Relaxed structures: TiCoNi2Al2

Biaxial strain was applied to TiCoNi2Al2 in the (0001) plane. Positive strain is tensile. The atoms and the rest of the lattice relaxed, so that the only stress is the imposed one.

TiCoNi2Al2 (P3m1), +1% biaxial strain in the (0001) plane, relaxed in PBE (VASP):
{"group": "P3m1", "cell": {"a": 4.15, "c": 5.072}, "sites": [["Al", "1b", "1/3", "2/3", 0.4962], ["Al", "1c", "2/3", "1/3", 0.1718], ["Co", "1c", "2/3", "1/3", 0.6749], ["Ni", "1a", 0, 0, 0.3353], ["Ni", "1b", "1/3", "2/3", 0.9934], ["Ti", "1a", 0, 0, 0.8284]]}

TiCoNi2Al2 (P3m1), +2% biaxial strain in the (0001) plane, relaxed in PBE (VASP):
{"group": "P3m1", "cell": {"a": 4.191, "c": 5.046}, "sites": [["Al", "1b", "1/3", "2/3", 0.4964], ["Al", "1c", "2/3", "1/3", 0.1716], ["Co", "1c", "2/3", "1/3", 0.6751], ["Ni", "1a", 0, 0, 0.3354], ["Ni", "1b", "1/3", "2/3", 0.993], ["Ti", "1a", 0, 0, 0.8286]]}

TiCoNi2Al2 (P3m1), +3% biaxial strain in the (0001) plane, relaxed in PBE (VASP):
{"group": "P3m1", "cell": {"a": 4.232, "c": 5.021}, "sites": [["Al", "1b", "1/3", "2/3", 0.4966], ["Al", "1c", "2/3", "1/3", 0.1714], ["Co", "1c", "2/3", "1/3", 0.6751], ["Ni", "1a", 0, 0, 0.3354], ["Ni", "1b", "1/3", "2/3", 0.9927], ["Ti", "1a", 0, 0, 0.8287]]}

TiCoNi2Al2 (P3m1), +3% biaxial strain in the (0001) plane, other dimensions held, relaxed in PBE (VASP):
{"group": "P3m1", "cell": {"a": 4.232, "c": 5.101}, "sites": [["Al", "1b", "1/3", "2/3", 0.497], ["Al", "1c", "2/3", "1/3", 0.171], ["Co", "1c", "2/3", "1/3", 0.6757], ["Ni", "1a", 0, 0, 0.3358], ["Ni", "1b", "1/3", "2/3", 0.9922], ["Ti", "1a", 0, 0, 0.8282]]}
